Relaxed structures: W2B

In W2B, one W atom in 16 was replaced by Zn, As or Sr. All runs used one cell of 24 atoms, in which the atoms and the lattice relaxed.

W2B (I4/mcm), relaxed in HSEsol:
{"group": "I4/mcm", "cell": {"a": 5.522, "c": 4.726}, "sites": [["B", "4a", 0, 0, 0.25], ["W", "8h", 0.1698, 0.3302, 0]]}

Zn substituting for W in W2B (I4/mcm), 1 in 16, relaxed in r2SCAN:
{"group": "Imm2", "cell": {"a": 7.905, "b": 9.46, "c": 7.83}, "sites": [["B", "8e", 0.2447, 0.1336, 0.7472], ["B", "8e", 0.2487, 0.1269, 0.2504], ["W", "2a", 0, 0, 0.3287], ["W", "2a", 0, 0, 0.6718], ["W", "2b", 0, 0.5, 0.6734], ["W", "4c", 0.1671, 0, 0.0003], ["W", "4c", 0.1701, 0.5, 0.0037], ["W", "4d", 0, 0.2523, 0.83], ["W", "4d", 0, 0.2533, 0.1705], ["W", "8e", 0.1681, 0.2539, 0.4972], ["Zn", "2b", 0, 0.5, 0.3375]]}

Zn substituting for W in W2B (I4/mcm), 1 in 16, relaxed in PBEsol:
{"group": "Imm2", "cell": {"a": 7.872, "b": 9.443, "c": 7.792}, "sites": [["B", "8e", 0.2447, 0.1319, 0.7475], ["B", "8e", 0.2487, 0.1261, 0.2503], ["W", "2a", 0, 0, 0.3292], ["W", "2a", 0, 0, 0.6714], ["W", "2b", 0, 0.5, 0.6724], ["W", "4c", 0.1669, 0, 0.0003], ["W", "4c", 0.1701, 0.5, 0.0033], ["W", "4d", 0, 0.2523, 0.8301], ["W", "4d", 0, 0.2535, 0.1708], ["W", "8e", 0.1684, 0.2535, 0.4975], ["Zn", "2b", 0, 0.5, 0.3369]]}

Zn substituting for W in W2B (I4/mcm), 1 in 16, relaxed in HSE06:
{"group": "Imm2", "cell": {"a": 7.89, "b": 9.441, "c": 7.817}, "sites": [["B", "8e", 0.2447, 0.1337, 0.747], ["B", "8e", 0.2485, 0.1271, 0.2505], ["W", "2a", 0, 0, 0.3283], ["W", "2a", 0, 0, 0.6723], ["W", "2b", 0, 0.5, 0.6747], ["W", "4c", 0.1673, 0, 0.0006], ["W", "4c", 0.1699, 0.5, 0.0036], ["W", "4d", 0, 0.2522, 0.8296], ["W", "4d", 0, 0.2528, 0.1705], ["W", "8e", 0.1682, 0.2541, 0.497], ["Zn", "2b", 0, 0.5, 0.3379]]}

Zn substituting for W in W2B (I4/mcm), 1 in 16, relaxed in HSEsol:
{"group": "Imm2", "cell": {"a": 7.851, "b": 9.394, "c": 7.777}, "sites": [["B", "8e", 0.2449, 0.1329, 0.7473], ["B", "8e", 0.2485, 0.1269, 0.2504], ["W", "2a", 0, 0, 0.3285], ["W", "2a", 0, 0, 0.6721], ["W", "2b", 0, 0.5, 0.6739], ["W", "4c", 0.1672, 0, 0.0006], ["W", "4c", 0.1699, 0.5, 0.0034], ["W", "4d", 0, 0.2522, 0.8297], ["W", "4d", 0, 0.2531, 0.1706], ["W", "8e", 0.1682, 0.2539, 0.4972], ["Zn", "2b", 0, 0.5, 0.3377]]}

As substituting for W in W2B (I4/mcm), 1 in 16, relaxed in r2SCAN:
{"group": "Imm2", "cell": {"a": 7.983, "b": 9.415, "c": 7.828}, "sites": [["As", "2b", 0, 0.5, 0.3386], ["B", "8e", 0.2391, 0.1347, 0.7509], ["B", "8e", 0.2492, 0.1249, 0.2471], ["W", "2a", 0, 0, 0.328], ["W", "2a", 0, 0, 0.6701], ["W", "2b", 0, 0.5, 0.6608], ["W", "4c", 0.1635, 0, 0.0007], ["W", "4c", 0.1746, 0.5, 0.9996], ["W", "4d", 0, 0.2561, 0.831], ["W", "4d", 0, 0.2617, 0.1775], ["W", "8e", 0.1703, 0.2484, 0.4983]]}

As substituting for W in W2B (I4/mcm), 1 in 16, relaxed in PBEsol:
{"group": "Imm2", "cell": {"a": 7.948, "b": 9.401, "c": 7.791}, "sites": [["As", "2b", 0, 0.5, 0.3378], ["B", "8e", 0.2394, 0.1333, 0.751], ["B", "8e", 0.2492, 0.1246, 0.2472], ["W", "2a", 0, 0, 0.328], ["W", "2a", 0, 0, 0.6697], ["W", "2b", 0, 0.5, 0.6607], ["W", "4c", 0.1637, 0, 0.0007], ["W", "4c", 0.1738, 0.5, 0.9996], ["W", "4d", 0, 0.2558, 0.8311], ["W", "4d", 0, 0.2615, 0.1772], ["W", "8e", 0.1703, 0.2484, 0.4984]]}

As substituting for W in W2B (I4/mcm), 1 in 16, relaxed in HSE06:
{"group": "Imm2", "cell": {"a": 7.963, "b": 9.393, "c": 7.811}, "sites": [["As", "2b", 0, 0.5, 0.3383], ["B", "8e", 0.2397, 0.1335, 0.7512], ["B", "8e", 0.2493, 0.1245, 0.247], ["W", "2a", 0, 0, 0.328], ["W", "2a", 0, 0, 0.6702], ["W", "2b", 0, 0.5, 0.6603], ["W", "4c", 0.1634, 0, 0.0011], ["W", "4c", 0.175, 0.5, 0.9995], ["W", "4d", 0, 0.256, 0.8302], ["W", "4d", 0, 0.2618, 0.178], ["W", "8e", 0.1708, 0.2483, 0.4982]]}

As substituting for W in W2B (I4/mcm), 1 in 16, relaxed in HSEsol:
{"group": "Imm2", "cell": {"a": 7.923, "b": 9.348, "c": 7.773}, "sites": [["As", "2b", 0, 0.5, 0.3386], ["B", "8e", 0.2398, 0.1328, 0.751], ["B", "8e", 0.2493, 0.1243, 0.2471], ["W", "2a", 0, 0, 0.3281], ["W", "2a", 0, 0, 0.6699], ["W", "2b", 0, 0.5, 0.6605], ["W", "4c", 0.1634, 0, 0.001], ["W", "4c", 0.1747, 0.5, 0.9997], ["W", "4d", 0, 0.2558, 0.8303], ["W", "4d", 0, 0.2619, 0.1779], ["W", "8e", 0.1707, 0.2484, 0.4981]]}

Sr substituting for W in W2B (I4/mcm), 1 in 16, relaxed in r2SCAN:
{"group": "Imm2", "cell": {"a": 7.981, "b": 9.674, "c": 7.884}, "sites": [["B", "8e", 0.2404, 0.1451, 0.75], ["B", "8e", 0.2493, 0.1321, 0.247], ["Sr", "2b", 0, 0.5, 0.3411], ["W", "2a", 0, 0, 0.3286], ["W", "2a", 0, 0, 0.6775], ["W", "2b", 0, 0.5, 0.6847], ["W", "4c", 0.1618, 0, 0.0005], ["W", "4c", 0.1756, 0.5, 0.9958], ["W", "4d", 0, 0.2454, 0.1672], ["W", "4d", 0, 0.2533, 0.8303], ["W", "8e", 0.1709, 0.2467, 0.4981]]}

Sr substituting for W in W2B (I4/mcm), 1 in 16, relaxed in PBEsol:
{"group": "Imm2", "cell": {"a": 7.944, "b": 9.64, "c": 7.836}, "sites": [["B", "8e", 0.2397, 0.1421, 0.7499], ["B", "8e", 0.2494, 0.1299, 0.2471], ["Sr", "2b", 0, 0.5, 0.3411], ["W", "2a", 0, 0, 0.3292], ["W", "2a", 0, 0, 0.6761], ["W", "2b", 0, 0.5, 0.6814], ["W", "4c", 0.1624, 0, 0.0003], ["W", "4c", 0.1745, 0.5, 0.9973], ["W", "4d", 0, 0.246, 0.1683], ["W", "4d", 0, 0.2536, 0.8302], ["W", "8e", 0.171, 0.2468, 0.498]]}

Sr substituting for W in W2B (I4/mcm), 1 in 16, relaxed in HSE06:
{"group": "Imm2", "cell": {"a": 7.964, "b": 9.659, "c": 7.859}, "sites": [["B", "8e", 0.2411, 0.1443, 0.7501], ["B", "8e", 0.2491, 0.1325, 0.2471], ["Sr", "2b", 0, 0.5, 0.3416], ["W", "2a", 0, 0, 0.3275], ["W", "2a", 0, 0, 0.6782], ["W", "2b", 0, 0.5, 0.6859], ["W", "4c", 0.1617, 0, 0.0005], ["W", "4c", 0.1759, 0.5, 0.9953], ["W", "4d", 0, 0.2457, 0.1671], ["W", "4d", 0, 0.2528, 0.8296], ["W", "8e", 0.1712, 0.2468, 0.4983]]}

Sr substituting for W in W2B (I4/mcm), 1 in 16, relaxed in HSEsol:
{"group": "Imm2", "cell": {"a": 7.926, "b": 9.6, "c": 7.811}, "sites": [["B", "8e", 0.241, 0.1428, 0.7502], ["B", "8e", 0.2492, 0.1313, 0.247], ["Sr", "2b", 0, 0.5, 0.3433], ["W", "2a", 0, 0, 0.3278], ["W", "2a", 0, 0, 0.6773], ["W", "2b", 0, 0.5, 0.6823], ["W", "4c", 0.1615, 0, 0.0003], ["W", "4c", 0.1748, 0.5, 0.9963], ["W", "4d", 0, 0.2463, 0.1677], ["W", "4d", 0, 0.253, 0.8296], ["W", "8e", 0.1712, 0.2465, 0.4982]]}
